Relaxed structures: Ba2LaCu3O7

In Ba2LaCu3O7, every Cu atom was replaced by Ag or Au. Each began in the structure of Ba2LaCu3O7, and the atoms and the lattice relaxed within its symmetry.

Ba2LaAg3O7 (Pmmm), relaxed in r2SCAN (VASP):
{"group": "Pmmm", "cell": {"a": 4.04, "b": 4.18, "c": 12.189}, "sites": [["Ag", "1f", 0.5, 0.5, 0], ["Ag", "2t", 0.5, 0.5, 0.3586], ["Ba", "2q", 0, 0, 0.1813], ["La", "1c", 0, 0, 0.5], ["O", "1b", 0.5, 0, 0], ["O", "2r", 0, 0.5, 0.378], ["O", "2s", 0.5, 0, 0.3733], ["O", "2t", 0.5, 0.5, 0.1654]]}

Ba2LaAg3O7 (Pmmm), relaxed in PBEsol (VASP):
{"group": "Pmmm", "cell": {"a": 4.003, "b": 4.152, "c": 12.071}, "sites": [["Ag", "1f", 0.5, 0.5, 0], ["Ag", "2t", 0.5, 0.5, 0.358], ["Ba", "2q", 0, 0, 0.1807], ["La", "1c", 0, 0, 0.5], ["O", "1b", 0.5, 0, 0], ["O", "2r", 0, 0.5, 0.3787], ["O", "2s", 0.5, 0, 0.3724], ["O", "2t", 0.5, 0.5, 0.1662]]}

Ba2LaAu3O7 (Pmmm), unstable to distortion according to a learned potential, relaxed in PBEsol (VASP):
{"group": "Pmmm", "cell": {"a": 3.964, "b": 4.21, "c": 12.472}, "sites": [["Au", "1f", 0.5, 0.5, 0], ["Au", "2t", 0.5, 0.5, 0.3596], ["Ba", "2q", 0, 0, 0.172], ["La", "1c", 0, 0, 0.5], ["O", "1b", 0.5, 0, 0], ["O", "2r", 0, 0.5, 0.3864], ["O", "2s", 0.5, 0, 0.3725], ["O", "2t", 0.5, 0.5, 0.1617]]}

Ba2LaAu3O7 (Pmmm), held on the lattice of Ba2LaCu3O7, relaxed in r2SCAN (VASP):
{"group": "Pmmm", "cell": {"a": 3.881, "b": 3.926, "c": 11.757}, "sites": [["Au", "1f", 0.5, 0.5, 0], ["Au", "2t", 0.5, 0.5, 0.3724], ["Ba", "2q", 0, 0, 0.1798], ["La", "1c", 0, 0, 0.5], ["O", "1b", 0.5, 0, 0], ["O", "2r", 0, 0.5, 0.3631], ["O", "2s", 0.5, 0, 0.3662], ["O", "2t", 0.5, 0.5, 0.1696]]}

Ba2LaAu3O7 (Pmmm), held on the lattice of Ba2LaCu3O7, relaxed in PBEsol (VASP):
{"group": "Pmmm", "cell": {"a": 3.857, "b": 3.907, "c": 11.627}, "sites": [["Au", "1f", 0.5, 0.5, 0], ["Au", "2t", 0.5, 0.5, 0.3743], ["Ba", "2q", 0, 0, 0.1793], ["La", "1c", 0, 0, 0.5], ["O", "1b", 0.5, 0, 0], ["O", "2r", 0, 0.5, 0.3602], ["O", "2s", 0.5, 0, 0.3649], ["O", "2t", 0.5, 0.5, 0.1711]]}
